Relaxed structures: Hf3WO8

In Hf3WO8, every Hf atom was replaced by Ti, V, Zr or Sn. Each began in the structure of Hf3WO8, and the atoms and the lattice relaxed within its symmetry.

V3WO8 (P1), held on the lattice of Hf3WO8, spin-polarized, relaxed in PBE:
12
Lattice="5.1093 -0.0408 -0.0552 -0.0411 5.1637 0.0026 -0.9347 0.0099 5.2475" pbc="T T T"
O 2.592 1.612 0.476
O 4.48 4.126 0.708
V 1.344 0.485 1.288
O 2.025 4.113 1.544
V 3.532 2.947 1.6
O -0.031 1.682 2.05
O 2.065 1.074 3.149
O 4.059 3.328 3.39
W 0.616 2.135 3.818
O 1.482 3.674 4.13
V 3.088 4.753 4.277
O -0.45 0.868 4.74
